Crystal record: HfTi2SiC4 (P3m1)

The starting structure is that of SiC (P6_3mc), with 1/2 of the Si replaced by Ti and 1/4 of the Si replaced by Hf in one ordered arrangement.

Structure relaxed by r2SCAN in the program VASP. Also run on that structure: the hybrid HSE06 (VASP). Relaxed separately: PBEsol (VASP).

Computing times, on virtual CPUs of a shared Intel Xeon server
Method | k-points | One run
r2SCAN (VASP) | 12×12×4 | not given
r2SCAN (GPAW) | 12×12×4 | 2.6 min on 6 CPUs
PBEsol (VASP) | 12×12×4 | not given
LAK (VASP) | 12×12×4 | not given
r2SCAN-L (VASP) | 12×12×4 | not given
HSE06 (VASP) | 7×7×2 | not given
RPA@r2SCAN (VASP) | n/a | not given
One run is the wall time to compute the 8-atom cell from scratch, at fixed geometry with those k-points, plus any analysis of its bands, orbitals and charges, which differs between methods. The RPA's time for a cell covers about twenty starts of its program, on the primitive cell and several k-meshes, which count as one run.

The formation energy's elemental references include diamond-cubic C.

The crystal is trigonal (P3m1). Its primitive cell in POSCAR format:
HfTi2SiC4
1.0
3.3696 0 0
-1.6848 2.9181 0
0 0 10.604
C Si Ti Hf
4 1 2 1
Direct
0.6667 0.3333 0.7419
0.3333 0.6667 0.269
0 0 0.492
0 0 0.9879
0.3333 0.6667 0.4432
0.6667 0.3333 0.9324
0 0 0.6893
0 0 0.1962

Hf has 4 C at 2.09 to 2.21 Å; Ti has 4 C at 2.02 to 2.09 Å; Si has 4 C at 1.85 to 2.01 Å.

Band gap (eV): r2SCAN gives 0.96, HSE06 gives 1.38, PBEsol gives 0.59
Formation energy (eV/atom): r2SCAN gives −0.344, PBEsol gives −0.160
Volume per atom (Å³): r2SCAN gives 13.03, PBEsol gives 12.80
Harmonic-mean electron mass (m_e): r2SCAN gives 0.681, PBEsol gives 0.607
Harmonic-mean hole mass (m_e): r2SCAN gives 1.33, PBEsol gives 1.14

In r2SCAN the gap is indirect; the conduction edge is mainly Ti d. In GPAW, r2SCAN gives a harmonic-mean hole mass of 1.21 m_e.

At 0 K, the machine-learned potential PET-OMAD-S finds no imaginary vibration in a supercell of 32 atoms. The RPA's numerical error is about 5 meV per atom in a crystal with a clear gap and 15 in one without, or at times three times that, so it doesn't resolve smaller differences. In RPA@r2SCAN (VASP), at the r2SCAN geometry, this crystal's formation energy from the elements is −0.191 eV/atom.